Relaxed structures: PbSn4ZnSe6

In PbSn4ZnSe6, every Zn atom was replaced by Mg, Cd or Hg. Each began in the structure of PbSn4ZnSe6, and the atoms and the lattice relaxed within its symmetry.

PbSn4ZnSe6 (P2/m), unstable to distortion according to a learned potential, relaxed in r2SCAN (VASP):
{"group": "P2/m", "cell": {"a": 7.339, "b": 4.258, "c": 10.249, "beta": 91.23}, "sites": [["Pb", "1a", 0, 0, 0], ["Se", "1c", 0, 0, 0.5], ["Se", "1h", 0.5, 0.5, 0.5], ["Se", "2m", 0.3414, 0, 0.1673], ["Se", "2n", 0.2205, 0.5, 0.8572], ["Sn", "2m", 0.3354, 0, 0.6747], ["Sn", "2n", 0.1776, 0.5, 0.3331], ["Zn", "1e", 0.5, 0.5, 0]]}

PbSn4ZnSe6 (P2/m), unstable to distortion according to a learned potential, relaxed in PBEsol (VASP):
{"group": "P2/m", "cell": {"a": 7.254, "b": 4.182, "c": 10.058, "beta": 90.8}, "sites": [["Pb", "1a", 0, 0, 0], ["Se", "1c", 0, 0, 0.5], ["Se", "1h", 0.5, 0.5, 0.5], ["Se", "2m", 0.3508, 0, 0.1565], ["Se", "2n", 0.2054, 0.5, 0.8476], ["Sn", "2m", 0.3347, 0, 0.6704], ["Sn", "2n", 0.1723, 0.5, 0.3271], ["Zn", "1e", 0.5, 0.5, 0]]}

PbSn4ZnSe6 (P2/m), unstable to distortion according to a learned potential, relaxed in MS-PBEl (VASP):
{"group": "P2/m", "cell": {"a": 7.342, "b": 4.265, "c": 10.254, "beta": 91.33}, "sites": [["Pb", "1a", 0, 0, 0], ["Se", "1c", 0, 0, 0.5], ["Se", "1h", 0.5, 0.5, 0.5], ["Se", "2m", 0.3407, 0, 0.1673], ["Se", "2n", 0.2185, 0.5, 0.8559], ["Sn", "2m", 0.3351, 0, 0.6733], ["Sn", "2n", 0.1765, 0.5, 0.3322], ["Zn", "1e", 0.5, 0.5, 0]]}

PbSn4ZnSe6 (P2/m), unstable to distortion according to a learned potential, relaxed in optB88-vdW (SIESTA):
{"group": "P2/m", "cell": {"a": 7.435, "b": 4.298, "c": 10.397, "beta": 90.66}, "sites": [["Pb", "1a", 0, 0, 0], ["Se", "1c", 0, 0, 0.5], ["Se", "1h", 0.5, 0.5, 0.5], ["Se", "2m", 0.3488, 0, 0.1567], ["Se", "2n", 0.209, 0.5, 0.8512], ["Sn", "2m", 0.3339, 0, 0.6717], ["Sn", "2n", 0.1749, 0.5, 0.328], ["Zn", "1e", 0.5, 0.5, 0]]}

PbSn4MgSe6 (P2/m), relaxed in MS-PBEl (VASP):
{"group": "P2/m", "cell": {"a": 7.38, "b": 4.234, "c": 10.33, "beta": 90.33}, "sites": [["Mg", "1e", 0.5, 0.5, 0], ["Pb", "1a", 0, 0, 0], ["Se", "1c", 0, 0, 0.5], ["Se", "1h", 0.5, 0.5, 0.5], ["Se", "2m", 0.351, 0, 0.1546], ["Se", "2n", 0.1899, 0.5, 0.8396], ["Sn", "2m", 0.3365, 0, 0.673], ["Sn", "2n", 0.1723, 0.5, 0.3341]]}

PbSn4MgSe6 (P2/m), relaxed in optB88-vdW (SIESTA):
{"group": "P2/m", "cell": {"a": 7.466, "b": 4.286, "c": 10.477, "beta": 90.34}, "sites": [["Mg", "1e", 0.5, 0.5, 0], ["Pb", "1a", 0, 0, 0], ["Se", "1c", 0, 0, 0.5], ["Se", "1h", 0.5, 0.5, 0.5], ["Se", "2m", 0.3521, 0, 0.1522], ["Se", "2n", 0.1915, 0.5, 0.8412], ["Sn", "2m", 0.3355, 0, 0.6707], ["Sn", "2n", 0.1705, 0.5, 0.3302]]}

PbSn4CdSe6 (P2/m), relaxed in PBEsol (VASP):
{"group": "P2/m", "cell": {"a": 7.29, "b": 4.207, "c": 10.206, "beta": 90.01}, "sites": [["Cd", "1e", 0.5, 0.5, 0], ["Pb", "1a", 0, 0, 0], ["Se", "1c", 0, 0, 0.5], ["Se", "1h", 0.5, 0.5, 0.5], ["Se", "2m", 0.347, 0, 0.8409], ["Se", "2n", 0.1795, 0.5, 0.1669], ["Sn", "2m", 0.3352, 0, 0.3327], ["Sn", "2n", 0.1684, 0.5, 0.669]]}

PbSn4CdSe6 (P2/m), relaxed in MS-PBEl (VASP):
{"group": "P2/m", "cell": {"a": 7.379, "b": 4.26, "c": 10.363, "beta": 90.0}, "sites": [["Cd", "1e", 0.5, 0.5, 0], ["Pb", "1a", 0, 0, 0], ["Se", "1c", 0, 0, 0.5], ["Se", "1h", 0.5, 0.5, 0.5], ["Se", "2m", 0.3461, 0, 0.8401], ["Se", "2n", 0.1792, 0.5, 0.1668], ["Sn", "2m", 0.3356, 0, 0.3321], ["Sn", "2n", 0.1688, 0.5, 0.6673]]}

PbSn4CdSe6 (P2/m), relaxed in optB88-vdW (SIESTA):
{"group": "P2/m", "cell": {"a": 7.473, "b": 4.309, "c": 10.51, "beta": 90.03}, "sites": [["Cd", "1e", 0.5, 0.5, 0], ["Pb", "1a", 0, 0, 0], ["Se", "1c", 0, 0, 0.5], ["Se", "1h", 0.5, 0.5, 0.5], ["Se", "2m", 0.3478, 0, 0.1567], ["Se", "2n", 0.1807, 0.5, 0.8353], ["Sn", "2m", 0.3352, 0, 0.6684], ["Sn", "2n", 0.1688, 0.5, 0.3301]]}

PbSn4HgSe6 (P2/m), relaxed in PBEsol (VASP):
{"group": "P2/m", "cell": {"a": 7.271, "b": 4.214, "c": 10.223, "beta": 90.7}, "sites": [["Hg", "1e", 0.5, 0.5, 0], ["Pb", "1a", 0, 0, 0], ["Se", "1c", 0, 0, 0.5], ["Se", "1h", 0.5, 0.5, 0.5], ["Se", "2m", 0.3424, 0, 0.8356], ["Se", "2n", 0.1689, 0.5, 0.1727], ["Sn", "2m", 0.3337, 0, 0.3349], ["Sn", "2n", 0.1684, 0.5, 0.671]]}

PbSn4HgSe6 (P2/m), relaxed in MS-PBEl (VASP):
{"group": "P2/m", "cell": {"a": 7.378, "b": 4.25, "c": 10.402, "beta": 91.37}, "sites": [["Hg", "1e", 0.5, 0.5, 0], ["Pb", "1a", 0, 0, 0], ["Se", "1c", 0, 0, 0.5], ["Se", "1h", 0.5, 0.5, 0.5], ["Se", "2m", 0.3445, 0, 0.8382], ["Se", "2n", 0.1603, 0.5, 0.1767], ["Sn", "2m", 0.3331, 0, 0.3353], ["Sn", "2n", 0.1686, 0.5, 0.6721]]}

PbSn4HgSe6 (P2/m), relaxed in optB88-vdW (SIESTA):
{"group": "P2/m", "cell": {"a": 7.475, "b": 4.311, "c": 10.528, "beta": 90.38}, "sites": [["Hg", "1e", 0.5, 0.5, 0], ["Pb", "1a", 0, 0, 0], ["Se", "1c", 0, 0, 0.5], ["Se", "1h", 0.5, 0.5, 0.5], ["Se", "2m", 0.3467, 0, 0.8423], ["Se", "2n", 0.1728, 0.5, 0.1688], ["Sn", "2m", 0.3346, 0, 0.3333], ["Sn", "2n", 0.1675, 0.5, 0.6712]]}

PbSn4CdSe6 (P2/m), held on the lattice of PbSn4ZnSe6, relaxed in r2SCAN (VASP):
{"group": "P2/m", "cell": {"a": 7.34, "b": 4.256, "c": 10.251, "beta": 91.26}, "sites": [["Cd", "1e", 0.5, 0.5, 0], ["Pb", "1a", 0, 0, 0], ["Se", "1c", 0, 0, 0.5], ["Se", "1h", 0.5, 0.5, 0.5], ["Se", "2m", 0.3438, 0, 0.1628], ["Se", "2n", 0.1858, 0.5, 0.8367], ["Sn", "2m", 0.335, 0, 0.669], ["Sn", "2n", 0.1703, 0.5, 0.3327]]}

PbSn4CdSe6 (P2/m), held on the lattice of PbSn4ZnSe6, relaxed in PBEsol (VASP):
{"group": "P2/m", "cell": {"a": 7.254, "b": 4.183, "c": 10.058, "beta": 90.8}, "sites": [["Cd", "1e", 0.5, 0.5, 0], ["Pb", "1a", 0, 0, 0], ["Se", "1c", 0, 0, 0.5], ["Se", "1h", 0.5, 0.5, 0.5], ["Se", "2m", 0.3461, 0, 0.1604], ["Se", "2n", 0.1818, 0.5, 0.834], ["Sn", "2m", 0.3348, 0, 0.6668], ["Sn", "2n", 0.1682, 0.5, 0.3304]]}

PbSn4CdSe6 (P2/m), held on the lattice of PbSn4ZnSe6, relaxed in MS-PBEl (VASP):
{"group": "P2/m", "cell": {"a": 7.341, "b": 4.266, "c": 10.258, "beta": 91.37}, "sites": [["Cd", "1e", 0.5, 0.5, 0], ["Pb", "1a", 0, 0, 0], ["Se", "1c", 0, 0, 0.5], ["Se", "1h", 0.5, 0.5, 0.5], ["Se", "2m", 0.3426, 0, 0.1638], ["Se", "2n", 0.1855, 0.5, 0.8366], ["Sn", "2m", 0.3349, 0, 0.668], ["Sn", "2n", 0.169, 0.5, 0.3323]]}

PbSn4CdSe6 (P2/m), held on the lattice of PbSn4ZnSe6, relaxed in optB88-vdW (SIESTA):
{"group": "P2/m", "cell": {"a": 7.435, "b": 4.298, "c": 10.397, "beta": 90.66}, "sites": [["Cd", "1e", 0.5, 0.5, 0], ["Pb", "1a", 0, 0, 0], ["Se", "1c", 0, 0, 0.5], ["Se", "1h", 0.5, 0.5, 0.5], ["Se", "2m", 0.3466, 0, 0.158], ["Se", "2n", 0.1831, 0.5, 0.8365], ["Sn", "2m", 0.3348, 0, 0.6682], ["Sn", "2n", 0.1689, 0.5, 0.3299]]}
